Relaxed structures: HfO2

In HfO2, one Hf atom in 8 was replaced by Nb or Ta. All runs used one cell of 24 atoms, in which the atoms and the lattice relaxed.

Nb substituting for Hf in HfO2 (P42/nmc), 1 in 8, spin-polarized, relaxed in PBE (VASP):
{"group": "I-4m2", "cell": {"a": 7.177, "c": 10.408}, "sites": [["Hf", "2b", 0, 0, 0.5], ["Hf", "4f", 0, 0.5, 0.0017], ["Hf", "8h", 0.2493, 0.2507, 0.25], ["Nb", "2a", 0, 0, 0], ["O", "8i", 0, 0.2428, 0.903], ["O", "8i", 0, 0.2442, 0.4008], ["O", "8i", 0, 0.2608, 0.6517], ["O", "8i", 0, 0.2628, 0.1513]]}

Ta substituting for Hf in HfO2 (P42/nmc), 1 in 8, spin-polarized, relaxed in PBE (VASP):
{"group": "I-4m2", "cell": {"a": 7.182, "c": 10.4}, "sites": [["Hf", "2b", 0, 0, 0.5], ["Hf", "4f", 0, 0.5, 0.0016], ["Hf", "8h", 0.2493, 0.2506, 0.25], ["O", "8i", 0, 0.2433, 0.9035], ["O", "8i", 0, 0.2443, 0.4008], ["O", "8i", 0, 0.2609, 0.652], ["O", "8i", 0, 0.2623, 0.151], ["Ta", "2a", 0, 0, 0]]}
